Crystal record: Ca3SbVO7 (I4mm)

The starting structure is that of Sr3Ru2O7 (I4/mmm), with Ru replaced by equal parts of Sb and V and Sr replaced by Ca in one ordered arrangement.

Method
We optimised the atoms and lattice with plane-wave PBE in VASP, keeping the symmetry. For comparison we relaxed it with the machine-learned potential PET-OMat-S.

Computing times, on virtual CPUs of a shared server
Method | k-points | One run
PBE (VASP) | 7×7×7 | 3.1 min on 4 CPUs
PET-OMat-S | n/a | under 1 s on 1 CPU
One run is the wall time to compute the 12-atom cell from scratch, at fixed geometry with those k-points, plus any analysis of its bands, orbitals and charges, which differs between methods.

A machine-learned potential finds that this structure, once disturbed, distorts and gains at least 69 meV per atom. The density of states is a broadened average over interpolated bands, and can be 20% or more from the value at the Fermi level itself. PBE often misses the gap of magnetic compounds like this one. The spins were started parallel, and another order may lie lower.

Structure
Tetragonal, I4mm (No. 107), with a = 3.931 Å, c = 20.292 Å
O 4b (0, 1/2, 0.0994), 4b (0, 1/2, 0.3931), 2a (0, 0, 0.1995), 2a (0, 0, 0.9985), 2a (0, 0, 0.7971)
Ca 2a (0, 0, 0.5226), 2a (0, 0, 0.3077), 2a (0, 0, 0.6860)
V 2a (0, 0, 0.1039)
Sb 2a (0, 0, 0.8998)

Properties
Method | Formation energy (eV/atom) | Spin moment per atom (μB) | Volume per atom (Å³) | Density of states within 0.4 eV of E_F (states/eV per atom)
PBE | −2.386 | 0.14 | 13.06 | 0.24
PET-OMat-S | n/a | n/a | 13.24 | n/a

It has no band gap in PBE, and the states at the Fermi level are mainly V d.

Stability
At 0 K, PET-OMat-S finds it unstable, with imaginary vibration at the zone centre (down to 63i cm⁻¹).